Relaxed structures: Sc4CoAg3

A uniaxial stress strained Sc4CoAg3 along [001]. Positive strain is tensile. Indices refer to the conventional cell of the ordered crystal (P4/mmm). The atoms and the rest of the lattice relaxed, so that the only stress is the imposed one.

Sc4CoAg3 (P4/mmm), +1.2% uniaxial strain along [001], spin-polarized, relaxed in PBEsol (VASP):
{"group": "P4/mmm", "cell": {"a": 3.204, "c": 14.144}, "sites": [["Ag", "1d", 0.5, 0.5, 0.5], ["Ag", "2h", 0.5, 0.5, 0.2385], ["Co", "1c", 0.5, 0.5, 0], ["Sc", "2g", 0, 0, 0.1055], ["Sc", "2g", 0, 0, 0.3692]]}

Sc4CoAg3 (P4/mmm), +2.4% uniaxial strain along [001], spin-polarized, relaxed in PBEsol (VASP):
{"group": "P4/mmm", "cell": {"a": 3.188, "c": 14.312}, "sites": [["Ag", "1d", 0.5, 0.5, 0.5], ["Ag", "2h", 0.5, 0.5, 0.2382], ["Co", "1c", 0.5, 0.5, 0], ["Sc", "2g", 0, 0, 0.1049], ["Sc", "2g", 0, 0, 0.369]]}

Sc4CoAg3 (P4/mmm), +3.6% uniaxial strain along [001], spin-polarized, relaxed in PBEsol (VASP):
{"group": "P4/mmm", "cell": {"a": 3.173, "c": 14.48}, "sites": [["Ag", "1d", 0.5, 0.5, 0.5], ["Ag", "2h", 0.5, 0.5, 0.2379], ["Co", "1c", 0.5, 0.5, 0], ["Sc", "2g", 0, 0, 0.1043], ["Sc", "2g", 0, 0, 0.3689]]}

Sc4CoAg3 (P4/mmm), +3.6% uniaxial strain along [001], other dimensions held, spin-polarized, relaxed in PBEsol (VASP):
{"group": "P4/mmm", "cell": {"a": 3.221, "c": 14.48}, "sites": [["Ag", "1d", 0.5, 0.5, 0.5], ["Ag", "2h", 0.5, 0.5, 0.2384], ["Co", "1c", 0.5, 0.5, 0], ["Sc", "2g", 0, 0, 0.1045], ["Sc", "2g", 0, 0, 0.3691]]}
